Monoclinic Cu3AgBr2Cl6 from first principles

Cu3AgBr2Cl6 was modelled from Ag2BrCl3 (Pm) by replacing 75% of the Ag by Cu in an ordered pattern.

How was it computed?
We optimised the atoms and lattice with plane-wave r2SCAN+D3(BJ) in VASP, keeping the symmetry. For comparison we relaxed it with rev-vdW-DF2 (VASP).

Computing times, on virtual CPUs of a shared Intel Xeon server
Method | k-points | One run
r2SCAN+D3(BJ) (VASP) | 6×5×6 | not given
r2SCAN+D3(BJ) (GPAW) | 6×5×6 | 19 min on 8 CPUs
rev-vdW-DF2 (VASP) | 6×5×6 | not given
HSE06+D3(BJ) (VASP) | 3×3×3 | not given
PBEsol+DMFT (w2dynamics) | 6×6×6 | not given
One run is the wall time to compute the 12-atom cell from scratch, at fixed geometry with those k-points, plus any analysis of its bands, orbitals and charges, which differs between methods. DMFT's k-points and times are for primitive cells, which can have fewer atoms, and one run covers its bands and all the iterations of its loop.

r2SCAN+D3(BJ) tends to overstate a metal's moments. The formation energy's elemental references include the Br2 molecule. The density of states is a broadened average over interpolated bands, and can be 20% or more from the value at the Fermi level itself. The spins were started parallel, and another order may lie lower. A review of the runs doubts the band gap, spin moment per atom and density of states from r2SCAN+D3(BJ) (VASP) and HSE06+D3(BJ) (VASP), as a missing or small moment may come from starting with too little spin, or none.

Where are the atoms?
The crystal is monoclinic (Cm). Its primitive cell in POSCAR format:
Cu3AgBr2Cl6
1.0
0 -6.7836 0
3.7638 0 5.8524
-6.9523 3.3918 0.035
Cl Br Cu Ag
6 2 3 1
Direct
0.8577 0.4925 0.7519
0.3942 0.4925 0.7519
0.8632 0.0014 0.2264
0.365 0.0135 0.2301
0.6369 0.9933 0.7737
0.1354 0.9834 0.7708
0.1131 0.5161 0.2587
0.6456 0.5161 0.2587
0.9989 0.9965 0.9995
0.5006 0.9965 0.9995
0.7459 0.5037 0.9918
0.2454 0.4976 0.9909

What does the calculation predict?
Formation energy (eV/atom): r2SCAN+D3(BJ) gives −0.656, rev-vdW-DF2 gives −0.574
Spin moment per atom (μB): r2SCAN+D3(BJ) gives 0.25, rev-vdW-DF2 gives 0.20
Volume per atom (Å³): r2SCAN+D3(BJ) gives 23.08, rev-vdW-DF2 gives 23.07
Density of states within 0.4 eV of E_F (states/eV per atom): r2SCAN+D3(BJ) gives 0.26, rev-vdW-DF2 gives 0.51

It has no band gap in r2SCAN+D3(BJ), and the states at the Fermi level are mainly Ag d, Br p and Cu d. Local-orbital optB88-vdW in the program SIESTA disagrees on the density of states within 0.4 eV of E_F, giving 0.77 states/eV per atom. Dynamical mean-field theory (PBEsol+DMFT in w2dynamics; U = 9.4 eV and J = 0.98 eV on Cu d; a static U of 3 eV on Br p and 4 eV on Cl p) describes the paramagnet at 600 K. Such results depend on U and J, and some true Mott insulators stay metals. The paramagnet is a Fermi liquid. It has a mass enhancement of 1.1 and no large unscreened d moment.